Relaxed structures from a DFT study of C on O's site in La2O3 (P-3m1)

They can include metastable forms and reference structures, such as a clean host or a free molecule. Learned potentials proposed many of the starting structures, and made any amorphous part.

A periodic cell (CLa48O71, charge +2, atomic moments summing to 1.2 μB), relaxed in r2SCAN:
120
Lattice="-11.8058 -6.8161 0 0 -13.6322 0 -7.8705 0 12.2532" pbc="T T T"
O -7.879 -13.637 0.043
O -3.975 -6.815 0.029
C -0.026 -0.01 0.036
O -9.837 -17.046 0.063
O -11.804 -13.664 0.069
O -5.936 -10.193 0.065
O -7.882 -6.815 0.059
La -9.85 -14.769 1.548
La -7.848 -11.371 1.55
La -1.994 -7.926 1.538
La -7.921 -4.583 1.547
La -11.796 -18.125 1.608
La -5.944 -14.754 1.565
La -11.828 -11.395 1.572
La -3.957 -11.326 1.602
La -9.792 -7.987 1.629
La -5.922 -7.96 1.563
La -3.987 -4.577 1.582
La -2.044 -1.175 1.621
O -11.837 -15.883 2.196
O -7.868 -15.93 2.181
O -9.841 -12.48 2.19
O -5.884 -12.496 2.218
O -1.985 -12.502 2.201
O -11.826 -9.1 2.197
O -7.869 -9.118 2.241
O -3.947 -9.077 2.224
O -9.876 -5.717 2.227
O -5.935 -5.681 2.219
O -2.007 -5.661 2.203
O -3.987 -2.293 2.21
O -11.822 -18.161 3.998
O -9.837 -14.763 4
O -5.927 -14.76 3.995
O -13.794 -14.745 3.972
O -11.83 -11.372 3.993
O -7.858 -11.381 3.998
O -3.921 -11.339 4.046
O -13.813 -7.972 4.04
O -9.84 -7.992 4.044
O -5.922 -7.954 4.022
O -7.914 -4.568 3.99
O -3.978 -4.543 4.024
La -11.841 -15.884 4.626
La -7.872 -15.934 4.61
La -9.844 -12.472 4.613
La -13.764 -19.327 4.676
La -13.813 -12.495 4.674
La -5.891 -12.493 4.688
La -11.834 -9.103 4.673
La -7.858 -9.126 4.695
La -3.938 -9.047 4.678
La -9.878 -5.705 4.683
La -5.943 -5.691 4.675
La -3.983 -2.274 4.696
O -15.723 -13.649 6.149
O -11.825 -6.795 6.119
O -13.677 -16.96 6.232
O -9.875 -16.995 6.172
O -11.791 -13.678 6.169
O -7.906 -13.651 6.208
O -13.775 -10.262 6.168
O -9.855 -10.316 6.201
O -5.928 -10.232 6.177
O -7.895 -6.792 6.181
O -5.991 -3.374 6.187
O -3.966 -0.004 6.163
La -9.83 -14.76 7.427
La -13.806 -7.935 7.649
La -15.747 -18.167 7.654
La -13.728 -14.784 7.721
La -15.742 -11.377 7.675
La -11.837 -11.354 7.659
La -7.916 -11.385 7.712
La -5.905 -7.973 7.665
La -9.851 -7.945 7.671
La -7.884 -4.573 7.66
La -11.807 -4.478 7.712
La -5.954 -1.152 7.704
O -15.729 -15.905 8.324
O -13.78 -12.522 8.335
O -5.912 -12.495 8.326
O -15.77 -9.096 8.311
O -11.826 -9.06 8.294
O -7.893 -9.1 8.325
O -13.775 -5.658 8.305
O -9.877 -5.669 8.32
O -5.893 -5.7 8.307
O -11.621 -15.791 8.544
O -9.899 -12.607 8.465
O -8 -2.266 8.461
O -15.74 -18.171 10.101
O -17.707 -14.803 10.107
O -13.789 -14.793 10.143
O -15.742 -11.372 10.113
O -11.917 -11.256 10.082
O -7.888 -11.342 10.139
O -17.708 -7.968 10.128
O -13.814 -7.926 10.087
O -9.857 -7.944 10.113
O -7.851 -4.689 10.085
O -11.844 -4.535 10.127
La -17.669 -19.29 10.73
La -15.746 -15.917 10.783
La -17.665 -12.565 10.773
La -13.786 -12.509 10.788
La -9.984 -12.201 10.818
La -15.727 -9.1 10.767
La -7.879 -9.06 10.777
La -11.861 -9.004 10.765
La -13.79 -5.677 10.773
La -9.878 -5.679 10.778
La -7.689 -2.539 10.814
La -11.895 -15.951 10.909
O -8.866 -14.207 11.571
O -13.717 -17.017 12.222
O -11.817 -13.63 12.184
O -17.722 -10.266 12.223
O -9.901 -10.211 12.235
O -9.85 -3.416 12.175

A periodic cell (CLa48O71, charge +4), relaxed in r2SCAN:
120
Lattice="-11.8058 -6.8161 0 0 -13.6322 0 -7.8705 0 12.2532" pbc="T T T"
O -7.809 -6.888 0.03
O -4.021 -13.665 0.09
O -11.819 -13.614 0.082
O -9.91 -10.233 0.069
O -1.91 -3.421 0.082
O -11.881 -7.763 0.7
La -11.835 -11.521 1.445
La -9.866 -14.778 1.517
La -6.015 -14.767 1.524
La -7.908 -11.421 1.536
La -3.947 -11.359 1.507
La -9.516 -7.985 1.495
La -1.966 -7.983 1.519
La -5.82 -7.948 1.537
La -3.959 -4.578 1.51
La -7.839 -4.545 1.518
La -2.344 -1.113 1.468
La -11.827 -18.12 1.553
O -1.974 -12.509 2.092
O -9.846 -5.726 2.05
O -11.81 -15.916 2.192
O -7.932 -15.934 2.178
O -9.877 -12.524 2.177
O -5.924 -12.477 2.161
O -7.732 -9.164 2.21
O -3.917 -9.116 2.182
O -5.905 -5.695 2.175
O -1.988 -5.722 2.16
O -4.103 -2.331 2.196
O -11.849 -11.164 3.799
O -13.707 -8.061 3.794
O -9.929 -8.081 3.831
O -11.792 -18.185 3.947
O -3.906 -11.396 3.945
O -7.904 -4.587 3.934
O -3.946 -4.564 3.936
O -13.767 -14.77 3.98
O -5.961 -14.753 4.017
O -9.872 -14.75 3.974
O -7.913 -11.397 3.977
O -5.887 -7.965 4.008
La -13.744 -19.374 4.577
La -11.811 -15.903 4.648
La -7.94 -15.942 4.594
La -13.792 -12.482 4.599
La -9.919 -12.463 4.613
La -5.904 -12.466 4.577
La -7.862 -9.128 4.646
La -3.913 -9.11 4.625
La -9.854 -5.762 4.567
La -5.901 -5.696 4.626
La -3.954 -2.304 4.596
La -11.841 -9.072 4.887
O -11.824 -6.839 6.022
O -13.763 -17.084 6.12
O -15.715 -13.574 6.119
O -11.834 -13.503 6.087
O -5.923 -10.284 6.11
O -9.887 -10.239 6.122
O -15.694 -6.898 6.102
O -7.965 -6.832 6.078
O -5.891 -3.382 6.123
O -7.913 -13.655 6.225
O -13.862 -10.154 6.156
O -9.788 -3.384 6.167
La -5.949 -1.122 7.373
La -15.683 -18.161 7.576
La -13.784 -14.702 7.599
La -7.859 -11.381 7.607
La -9.836 -7.959 7.643
La -5.895 -7.954 7.598
La -7.905 -4.575 7.596
La -11.812 -4.506 7.609
La -9.77 -14.758 7.687
La -11.835 -11.376 7.661
La -15.79 -11.318 7.651
La -13.881 -7.951 7.695
O -15.732 -15.879 8.229
O -11.852 -9.077 8.25
O -11.783 -15.849 8.278
O -5.851 -12.566 8.337
O -9.852 -12.491 8.325
O -13.82 -12.447 8.313
O -7.867 -9.087 8.253
O -13.745 -5.693 8.287
O -9.89 -5.692 8.275
O -5.917 -5.681 8.254
O -7.766 -2.273 8.415
O -15.957 -8.975 8.488
O -15.621 -18.078 10.012
O -17.712 -14.762 10.042
O -13.767 -14.716 10.04
O -7.875 -11.3 10.03
O -11.828 -11.36 10.097
O -15.775 -11.337 10.109
O -13.803 -7.961 10.093
O -9.858 -7.974 10.063
O -7.923 -4.712 10.055
O -11.803 -4.506 10.088
O -9.805 -14.749 10.229
La -17.605 -18.913 10.679
La -11.875 -15.88 10.704
La -15.704 -15.818 10.71
La -17.7 -12.536 10.706
La -13.809 -12.466 10.748
La -9.864 -12.393 10.685
La -11.831 -9.085 10.728
La -7.884 -9.05 10.71
La -9.928 -5.761 10.717
La -13.747 -5.668 10.731
La -15.656 -9.125 10.834
La -8.049 -2.583 10.778
O -18.459 -7.42 11.27
O -13.829 -10.18 12.145
C -19.383 -6.89 12.057
O -17.709 -16.987 12.155
O -13.804 -17.017 12.236
O -15.76 -13.642 12.25
O -9.834 -10.226 12.231
O -11.815 -6.834 12.226

A periodic cell (CLa48O71, charge -1, atomic moments summing to 0.5 μB), relaxed in r2SCAN:
120
Lattice="-11.8058 -6.8161 0 0 -13.6322 0 -7.8705 0 12.2532" pbc="T T T"
O -7.872 -13.632 0
O -3.965 -13.636 -0.001
O -9.819 -10.247 -0.001
O -5.904 -10.223 0.002
O -1.987 -10.201 0.004
O -7.842 -6.812 0.003
O -3.935 -6.816 0.001
O 0 -6.816 0.001
O -5.903 -3.407 0.001
O -1.98 -3.434 0.001
C -0.001 0.001 0.001
La -11.81 -18.183 1.522
La -9.841 -14.772 1.511
La -5.898 -14.768 1.511
La -11.806 -11.356 1.52
La -7.874 -11.356 1.511
La -3.931 -11.362 1.52
La -1.97 -7.958 1.508
La -9.842 -7.945 1.522
La -5.908 -7.947 1.508
La -7.874 -4.547 1.52
La -3.93 -4.542 1.509
La -1.959 -1.135 1.522
O -11.808 -15.885 2.179
O -7.869 -15.902 2.176
O -9.838 -12.499 2.177
O -5.907 -12.495 2.177
O -1.991 -12.486 2.23
O -11.802 -9.113 2.23
O -7.853 -9.096 2.18
O -3.942 -9.089 2.174
O -9.818 -5.663 2.231
O -5.901 -5.674 2.174
O -1.964 -5.684 2.174
O -3.951 -2.282 2.179
O -11.812 -18.171 4.001
O -13.783 -14.773 3.959
O -9.838 -14.772 3.966
O -5.9 -14.766 3.965
O -11.803 -11.378 3.974
O -7.874 -11.358 3.966
O -3.953 -11.354 3.974
O -13.774 -7.958 4.001
O -9.832 -7.948 4.001
O -5.904 -7.941 3.96
O -7.857 -4.532 3.974
O -3.927 -4.548 3.96
La -13.782 -19.313 4.632
La -11.813 -15.902 4.622
La -7.868 -15.899 4.625
La -13.771 -12.504 4.621
La -9.835 -12.501 4.624
La -5.909 -12.497 4.624
La -11.799 -9.094 4.632
La -7.867 -9.082 4.622
La -3.945 -9.087 4.621
La -9.836 -5.67 4.632
La -5.897 -5.672 4.622
La -3.933 -2.277 4.622
O -13.793 -17.033 6.133
O -11.822 -13.644 6.122
O -7.87 -13.632 6.104
O -13.77 -10.243 6.133
O -9.839 -10.225 6.127
O -5.907 -10.205 6.122
O -7.856 -6.802 6.133
O -3.936 -6.816 6.128
O -9.838 -3.408 6.127
O -5.886 -3.414 6.122
O -3.936 0.001 6.127
O -11.807 -6.815 6.152
La -15.746 -18.17 7.634
La -13.782 -14.775 7.635
La -9.843 -14.777 7.622
La -15.733 -11.36 7.635
La -11.811 -11.366 7.634
La -7.878 -11.353 7.622
La -13.769 -7.952 7.63
La -9.842 -7.947 7.63
La -5.908 -7.943 7.634
La -11.809 -4.547 7.63
La -7.865 -4.544 7.635
La -5.896 -1.134 7.623
O -15.752 -15.899 8.296
O -11.822 -15.914 8.28
O -13.775 -12.506 8.296
O -9.845 -12.499 8.253
O -5.904 -12.489 8.254
O -15.726 -9.094 8.281
O -11.803 -9.089 8.289
O -7.874 -9.07 8.28
O -13.777 -5.681 8.289
O -9.839 -5.676 8.289
O -5.895 -5.674 8.296
O -7.866 -2.275 8.254
O -9.859 -14.783 10.024
O -7.876 -11.334 10.024
O -17.687 -7.961 10.025
O -15.727 -18.165 10.076
O -17.713 -14.762 10.081
O -13.777 -14.773 10.082
O -15.736 -11.358 10.081
O -11.825 -11.352 10.076
O -13.771 -7.952 10.079
O -9.84 -7.948 10.078
O -7.869 -4.562 10.077
O -11.809 -4.546 10.078
La -17.718 -19.311 10.733
La -15.748 -15.906 10.747
La -11.803 -15.901 10.733
La -17.708 -12.489 10.748
La -13.77 -12.499 10.748
La -9.835 -12.501 10.733
La -15.747 -9.085 10.734
La -11.804 -9.093 10.744
La -7.87 -9.092 10.733
La -13.78 -5.678 10.744
La -9.835 -5.674 10.744
La -7.869 -2.264 10.734
O -17.699 -17.013 12.25

A periodic cell (CLa48O71, charge +1, atomic moments summing to 0.6 μB), relaxed in r2SCAN:
120
Lattice="-11.8058 -6.8161 0 0 -13.6322 0 -7.8705 0 12.2532" pbc="T T T"
O -7.863 -13.629 0.039
O -4.045 -13.614 0.019
O -9.809 -10.238 0.006
O -1.99 -10.189 0.017
O -7.862 -6.828 0.049
O -3.958 -6.814 0.035
O -2.004 -3.505 0.008
O -9.836 -17.022 0.057
O -11.798 -13.657 0.063
O -5.929 -10.193 0.069
La -9.842 -14.775 1.542
La -1.984 -7.947 1.546
La -7.921 -4.579 1.536
La -11.826 -18.148 1.569
La -5.912 -14.738 1.565
La -11.835 -11.398 1.576
La -7.858 -11.352 1.555
La -3.965 -11.339 1.603
La -9.825 -7.999 1.593
La -5.92 -7.952 1.563
La -3.951 -4.565 1.581
La -2 -1.154 1.601
O -11.822 -15.888 2.2
O -7.856 -15.927 2.175
O -9.835 -12.485 2.193
O -5.902 -12.479 2.249
O -2.003 -12.497 2.239
O -11.827 -9.123 2.243
O -3.948 -9.079 2.229
O -9.883 -5.719 2.18
O -5.929 -5.669 2.21
O -1.992 -5.687 2.232
O -3.954 -2.282 2.219
O -7.866 -9.101 2.25
O -11.815 -18.171 3.994
O -13.785 -14.765 3.986
O -9.824 -14.768 3.995
O -5.904 -14.757 4.006
O -11.82 -11.388 4.003
O -7.864 -11.357 4.013
O -9.845 -7.978 4.047
O -5.913 -7.941 4.026
O -7.917 -4.563 3.966
O -3.961 -4.545 4.032
O -3.925 -11.334 4.056
O -13.792 -7.96 4.058
La -11.824 -15.899 4.624
La -7.856 -15.931 4.603
La -9.835 -12.477 4.614
La -13.763 -19.314 4.682
La -13.799 -12.508 4.684
La -5.896 -12.485 4.691
La -11.824 -9.116 4.681
La -7.863 -9.096 4.691
La -3.936 -9.05 4.681
La -9.872 -5.699 4.667
La -5.944 -5.674 4.667
La -3.955 -2.274 4.686
O -13.66 -16.963 6.243
O -9.862 -16.997 6.164
O -15.716 -13.652 6.162
O -11.779 -13.688 6.169
O -7.888 -13.642 6.17
O -13.752 -10.266 6.164
O -9.851 -10.293 6.199
O -5.91 -10.22 6.187
O -15.757 -6.806 6.18
O -11.808 -6.776 6.156
O -7.886 -6.763 6.165
O -5.979 -3.39 6.167
La -9.802 -14.749 7.429
La -13.777 -7.923 7.65
La -15.751 -18.173 7.677
La -13.703 -14.792 7.724
La -15.718 -11.38 7.669
La -11.809 -11.357 7.676
La -7.896 -11.351 7.686
La -5.878 -7.957 7.664
La -9.846 -7.923 7.67
La -11.793 -4.473 7.716
La -7.871 -4.55 7.676
La -5.92 -1.149 7.677
O -15.71 -15.908 8.336
O -13.759 -12.526 8.33
O -5.917 -12.497 8.322
O -15.728 -9.102 8.282
O -11.809 -9.064 8.3
O -7.876 -9.055 8.299
O -9.858 -5.652 8.331
O -5.882 -5.685 8.309
O -13.767 -5.646 8.323
O -9.861 -12.595 8.43
O -7.969 -2.242 8.427
O -11.592 -15.784 8.549
O -15.759 -18.182 10.128
O -17.682 -14.78 10.105
O -13.757 -14.802 10.14
O -15.727 -11.365 10.106
O -11.886 -11.268 10.099
O -7.863 -11.281 10.074
O -17.644 -7.974 10.061
O -13.78 -7.92 10.086
O -9.845 -7.936 10.111
O -7.835 -4.656 10.104
O -11.83 -4.515 10.133
La -17.722 -19.32 10.747
La -15.731 -15.917 10.786
La -17.657 -12.538 10.776
La -13.767 -12.511 10.79
La -9.893 -12.224 10.83
La -15.699 -9.092 10.756
La -11.832 -9.017 10.77
La -7.857 -9.035 10.765
La -13.783 -5.665 10.778
La -9.855 -5.663 10.789
La -7.666 -2.448 10.826
La -11.85 -15.933 10.919
O -9.079 -14.325 11.42
O -13.694 -17.004 12.217
C -7.999 -13.709 12.158

A periodic cell (CLa48O71, charge +3, atomic moments summing to 0.6 μB), relaxed in r2SCAN:
120
Lattice="-11.8058 -6.8161 0 0 -13.6322 0 -7.8705 0 12.2532" pbc="T T T"
O -5.808 -10.305 0.011
O -5.979 -3.448 0.016
O -9.861 -16.938 0.093
O -1.926 -10.125 0.091
C -11.835 -20.404 0.152
O -1.162 -12.954 0.715
O -10.675 -6.166 0.675
La -3.996 -11.332 1.336
La -7.782 -4.496 1.331
La -11.794 -17.757 1.363
La -9.773 -8.24 1.43
La -2.017 -1.425 1.438
La -5.883 -14.752 1.469
La -9.759 -14.707 1.49
La -11.794 -11.457 1.504
La -7.816 -11.413 1.489
La -5.909 -7.948 1.46
La -2.032 -7.906 1.483
La -3.965 -4.592 1.477
O -7.829 -15.913 2.123
O -3.965 -9.109 2.113
O -5.923 -5.671 2.125
O -11.797 -15.661 2.204
O -9.797 -12.474 2.18
O -5.856 -12.485 2.152
O -11.794 -9.21 2.162
O -7.799 -9.161 2.155
O -1.99 -5.667 2.165
O -3.992 -2.346 2.157
O -11.791 -18.232 3.686
O -3.699 -11.47 3.698
O -8.083 -4.652 3.691
O -13.777 -7.865 3.795
O -9.813 -7.852 3.788
O -5.897 -14.767 3.946
O -5.893 -7.947 3.929
O -13.812 -14.776 3.959
O -9.784 -14.77 3.964
O -11.8 -11.395 3.983
O -7.818 -11.372 3.968
O -3.966 -4.56 3.95
La -7.864 -15.966 4.533
La -11.792 -9.085 4.545
La -3.932 -9.149 4.524
La -5.973 -5.675 4.539
La -11.793 -15.874 4.592
La -13.798 -12.499 4.596
La -9.799 -12.494 4.605
La -5.811 -12.492 4.555
La -7.863 -9.084 4.578
La -3.928 -2.275 4.578
La -13.71 -19.329 4.761
La -9.883 -5.685 4.769
O -15.657 -20.392 6.045
O -5.764 -10.271 6.014
O -13.767 -10.137 6.048
O -9.829 -10.126 6.036
O -11.793 -6.799 6.032
O -7.917 -6.754 6.045
O -9.879 -3.481 6.049
O -6.016 -3.465 6.014
O -13.721 -17.127 6.065
O -11.801 -13.708 6.09
O -7.835 -13.64 6.147
O -3.957 -6.817 6.131
La -15.711 -18.164 7.608
La -13.756 -14.746 7.559
La -9.834 -14.742 7.564
La -15.759 -11.382 7.559
La -7.836 -11.368 7.563
La -11.81 -11.327 7.55
La -13.795 -7.986 7.607
La -9.82 -7.975 7.6
La -5.83 -7.934 7.553
La -7.861 -4.559 7.607
La -5.951 -1.123 7.552
La -11.796 -4.516 7.675
O -15.704 -15.9 8.246
O -13.761 -12.472 8.201
O -9.835 -12.456 8.174
O -5.875 -12.494 8.218
O -15.786 -9.091 8.211
O -11.801 -9.075 8.246
O -7.821 -9.08 8.197
O -7.886 -2.279 8.24
O -11.791 -15.888 8.269
O -13.749 -5.705 8.263
O -9.846 -5.694 8.257
O -5.898 -5.684 8.254
O -17.668 -14.759 10.016
O -13.765 -14.751 10.015
O -15.734 -11.349 10.017
O -11.803 -11.329 10.027
O -13.785 -7.992 10.045
O -9.819 -7.964 10.03
O -7.865 -4.553 10.037
O -15.717 -18.149 10.069
O -9.836 -14.738 10.051
O -7.853 -11.332 10.062
O -17.729 -7.952 10.055
O -11.803 -4.519 10.095
La -17.651 -19.303 10.638
La -9.868 -12.461 10.62
La -7.83 -9.02 10.628
La -7.887 -2.312 10.643
La -15.708 -15.86 10.676
La -11.81 -15.868 10.682
La -17.7 -12.496 10.696
La -13.776 -12.487 10.662
La -15.759 -9.096 10.651
La -11.801 -9.058 10.678
La -13.757 -5.709 10.697
La -9.822 -5.688 10.707
O -15.724 -13.611 12.228
O -11.899 -13.645 12.245
O -17.664 -10.24 12.244
O -15.659 -6.822 12.243
O -11.803 -6.824 12.214
O -7.852 -6.764 12.167
O -9.844 -3.413 12.252

A periodic cell (CLa48O71, charge +6), relaxed in r2SCAN:
120
Lattice="-11.8058 -6.8161 0 0 -13.6322 0 -7.8705 0 12.2532" pbc="T T T"
O -11.799 -13.668 0.007
O -5.954 -10.171 0.032
O -7.867 -6.803 0.059
O -9.962 -10.162 0.178
O -1.738 -3.294 0.156
O -11.636 -7.373 0.386
La -11.822 -11.504 1.442
La -9.815 -14.777 1.542
La -5.993 -14.756 1.536
La -7.861 -11.373 1.531
La -9.547 -7.971 1.53
La -5.828 -7.946 1.534
La -1.975 -7.937 1.532
La -2.192 -1.147 1.493
La -11.74 -18.135 1.567
La -3.986 -11.303 1.589
La -7.84 -4.569 1.594
La -3.945 -4.547 1.55
O -1.948 -12.504 2.017
O -11.804 -15.913 2.119
O -9.849 -12.526 2.136
O -7.885 -15.949 2.179
O -5.893 -12.495 2.176
O -7.747 -9.124 2.217
O -3.897 -9.071 2.202
O -9.813 -5.711 2.16
O -5.879 -5.668 2.197
O -1.993 -5.693 2.153
O -4.023 -2.252 2.16
O -11.824 -11.142 3.776
O -9.947 -8.08 3.832
O -13.669 -8.038 3.814
O -11.786 -18.174 3.943
O -13.735 -14.73 3.949
O -5.928 -14.762 3.974
O -9.828 -14.743 3.971
O -7.877 -11.404 3.976
O -3.89 -11.352 3.986
O -5.877 -7.952 3.986
O -7.888 -4.598 4.034
O -3.946 -4.504 3.972
La -9.91 -12.435 4.534
La -13.717 -19.347 4.582
La -11.803 -15.896 4.605
La -7.871 -15.936 4.63
La -13.786 -12.453 4.605
La -5.869 -12.499 4.612
La -7.847 -9.113 4.623
La -9.877 -5.773 4.62
La -3.955 -2.251 4.644
La -3.886 -9.029 4.657
La -5.866 -5.713 4.657
La -11.818 -9.061 4.927
O -11.818 -6.796 5.994
O -3.89 -6.809 6.048
O -11.748 -13.512 6.112
O -9.834 -10.274 6.146
O -13.762 -10.223 6.124
O -15.702 -6.807 6.119
O -13.671 -16.956 6.172
O -9.872 -16.934 6.18
O -7.895 -13.629 6.246
O -6.003 -10.251 6.157
O -7.959 -6.999 6.16
O -5.942 -3.352 6.185
La -7.901 -11.421 7.448
La -9.809 -14.694 7.469
La -15.704 -18.163 7.599
La -13.772 -14.744 7.642
La -15.805 -11.346 7.616
La -11.908 -11.333 7.618
La -7.894 -4.559 7.598
La -11.758 -4.416 7.646
La -5.957 -8.051 7.656
La -9.768 -7.984 7.709
La -13.829 -7.87 7.659
La -5.961 -1.128 7.717
O -11.814 -8.999 8.204
O -5.93 -5.756 8.226
O -15.751 -15.898 8.26
O -13.865 -12.505 8.287
O -15.772 -9.059 8.318
O -9.864 -5.682 8.273
O -13.698 -5.604 8.278
O -5.951 -12.428 8.422
O -7.969 -2.272 8.413
O -11.654 -15.715 8.478
O -9.871 -12.443 8.516
O -7.898 -9.352 8.538
O -15.61 -18.146 10.029
O -12.162 -11.145 9.983
O -7.842 -4.703 10.042
O -17.745 -14.82 10.085
O -13.809 -14.764 10.086
O -15.859 -11.334 10.092
O -13.822 -7.854 10.07
O -9.81 -7.916 10.106
O -11.734 -4.438 10.118
O -17.712 -7.952 10.2
La -15.751 -15.914 10.736
La -17.696 -12.624 10.704
La -13.954 -12.49 10.734
La -15.674 -9.09 10.73
La -11.869 -8.919 10.717
La -9.855 -5.697 10.717
La -13.658 -5.6 10.74
La -17.363 -19.313 10.767
La -11.935 -15.863 10.816
La -10.384 -12.129 10.788
La -7.673 -2.59 10.78
La -7.885 -9.017 10.877
O -9.187 -14.257 11.001
O -7.977 -12.397 11.34
C -8.267 -13.617 11.641
O -17.731 -17.116 12.134
O -9.927 -10.168 12.069
O -13.699 -16.978 12.173
O -15.766 -13.651 12.24
O -11.836 -13.595 12.155
O -11.813 -6.784 12.212

A periodic cell (CLa48O71, charge +5, atomic moments summing to 0.6 μB), relaxed in r2SCAN:
120
Lattice="-11.8058 -6.8161 0 0 -13.6322 0 -7.8705 0 12.2532" pbc="T T T"
O -9.869 -16.943 0.054
O -3.997 -13.708 0.053
O -9.734 -10.241 0.052
O -1.92 -10.153 0.053
O -7.828 -6.886 0.053
O -2.044 -3.404 0.053
C -11.8 -6.814 0.344
O -1.14 -12.968 0.656
O -11.802 -8.137 0.658
O -10.654 -6.154 0.658
La -11.799 -17.734 1.342
La -11.794 -11.463 1.311
La -4.025 -11.313 1.31
La -9.453 -8.175 1.342
La -7.782 -4.481 1.313
La -2.346 -1.351 1.341
La -5.981 -14.756 1.466
La -9.784 -14.699 1.467
La -7.834 -11.434 1.466
La -5.828 -7.942 1.45
La -2.005 -7.893 1.452
La -3.962 -4.605 1.451
O -7.878 -15.926 2.125
O -9.849 -12.47 2.124
O -5.871 -12.492 2.124
O -3.923 -9.108 2.095
O -5.923 -5.673 2.095
O -1.949 -5.659 2.095
O -11.8 -15.657 2.192
O -7.654 -9.21 2.192
O -4.143 -2.39 2.192
O -13.725 -7.925 3.649
O -9.876 -7.926 3.649
O -11.802 -18.222 3.65
O -3.713 -11.479 3.661
O -11.807 -11.109 3.662
O -8.081 -4.669 3.663
O -13.798 -14.739 3.941
O -5.862 -7.938 3.94
O -3.941 -4.58 3.941
O -5.938 -14.756 3.963
O -9.806 -14.735 3.963
O -7.854 -11.397 3.963
La -7.899 -15.97 4.526
La -5.821 -12.487 4.525
La -13.732 -12.438 4.507
La -9.878 -12.43 4.526
La -3.902 -9.147 4.506
La -5.968 -5.672 4.507
La -11.8 -15.87 4.568
La -7.839 -9.103 4.569
La -3.958 -2.286 4.568
La -13.718 -19.34 4.693
La -11.801 -9.026 4.691
La -9.886 -5.707 4.693
O -13.73 -17.149 5.997
O -11.81 -13.509 5.984
O -5.788 -10.274 5.985
O -13.693 -10.131 5.995
O -9.913 -10.12 5.988
O -15.607 -6.796 5.987
O -11.801 -6.815 5.972
O -7.984 -6.792 5.996
O -9.882 -3.526 5.988
O -6 -3.474 5.985
O -15.738 -13.631 6.152
O -7.866 -13.631 6.179
La -13.792 -14.705 7.508
La -9.812 -14.703 7.514
La -15.779 -11.41 7.509
La -7.821 -11.409 7.514
La -5.832 -7.962 7.508
La -5.965 -1.148 7.514
La -15.695 -18.17 7.563
La -11.825 -11.325 7.562
La -13.805 -7.966 7.6
La -9.802 -7.973 7.599
La -7.883 -4.58 7.562
La -11.796 -4.504 7.599
O -15.7 -15.912 8.207
O -11.793 -15.853 8.171
O -13.778 -12.458 8.205
O -5.852 -12.515 8.177
O -9.839 -12.444 8.177
O -15.784 -9.104 8.171
O -11.804 -9.052 8.239
O -7.827 -9.119 8.171
O -13.737 -5.694 8.24
O -9.862 -5.698 8.241
O -5.925 -5.705 8.206
O -7.907 -2.3 8.178
O -15.709 -18.169 10.039
O -17.682 -14.779 9.98
O -13.77 -14.741 9.98
O -9.828 -14.73 10.049
O -15.759 -11.372 9.981
O -7.836 -11.383 10.048
O -11.818 -11.338 10.037
O -17.741 -7.963 10.048
O -13.802 -7.971 10.033
O -9.799 -7.968 10.033
O -7.876 -4.568 10.039
O -11.803 -4.504 10.033
La -17.63 -19.302 10.581
La -15.709 -15.874 10.639
La -11.836 -15.874 10.584
La -17.695 -12.533 10.638
La -13.807 -12.484 10.637
La -9.877 -12.437 10.581
La -15.745 -9.13 10.586
La -7.824 -9.071 10.586
La -7.896 -2.338 10.582
La -11.809 -9.053 10.659
La -13.737 -5.688 10.66
La -9.858 -5.701 10.66
O -13.882 -17.076 12.222
O -15.736 -13.63 12.207
O -19.651 -13.513 12.222
O -13.679 -10.3 12.22
O -11.802 -6.814 12.176

A periodic cell (CLa24O35, charge +4), relaxed in r2SCAN:
60
Lattice="7.8705 0 -6.1266 -3.9353 6.8161 -6.1266 3.9353 6.8161 6.1266" pbc="T T T"
O 1.941 5.699 -8.355
O 5.967 5.732 -8.359
O 3.932 9.182 -8.267
La 3.963 4.713 -7.692
La 2.059 7.947 -7.693
La 5.879 7.975 -7.681
O 5.943 3.509 -6.305
O 3.962 6.822 -6.271
O -0.008 6.713 -6.211
O 6.023 10.143 -6.218
La 1.937 5.587 -4.694
La 3.925 9.037 -4.716
La -0.021 9.111 -4.684
La 3.867 2.264 -4.615
La -1.856 5.638 -4.59
La 5.938 5.686 -4.627
La 7.85 9.119 -4.642
La 5.847 12.445 -4.599
La 7.917 2.493 -4.53
O 1.94 7.915 -4.162
O 5.971 1.154 -4.141
O 3.958 4.513 -4.088
O 5.913 7.918 -4.072
O -2.041 7.962 -4.133
O 3.892 11.357 -4.112
O 7.913 11.451 -4.094
O -0.017 4.311 -3.84
O 8.04 4.744 -3.733
O 1.982 5.641 -2.325
O 0.005 8.941 -2.323
O 3.894 9.049 -2.323
O 7.643 9.287 -2.277
O 4.036 2.263 -2.231
O 5.864 5.679 -2.223
O 2.008 12.427 -2.199
La 1.974 7.862 -1.692
La 3.933 4.534 -1.595
La 5.827 7.95 -1.611
La 3.977 11.281 -1.607
La 2.304 1 -1.485
La 0.041 4.626 -1.482
La 0.19 11.051 -1.482
La 7.725 4.58 -1.367
La 9.441 8.267 -1.415
O 10.673 6.215 -0.86
O 0.004 1.27 -0.704
O 7.779 6.949 -0.191
O 5.879 3.537 -0.087
O 0.127 6.687 -0.083
O 1.977 10.062 -0.099
O 1.961 3.606 -0.041
O 3.879 6.826 -0.008
O 5.739 10.171 0.007
La 3.913 9.028 1.282
La 2.008 5.757 1.352
La 5.797 5.68 1.547
O 3.836 4.553 2.277
O 5.817 7.99 2.294
O 2.009 7.968 2.417
C 3.911 6.799 5.671
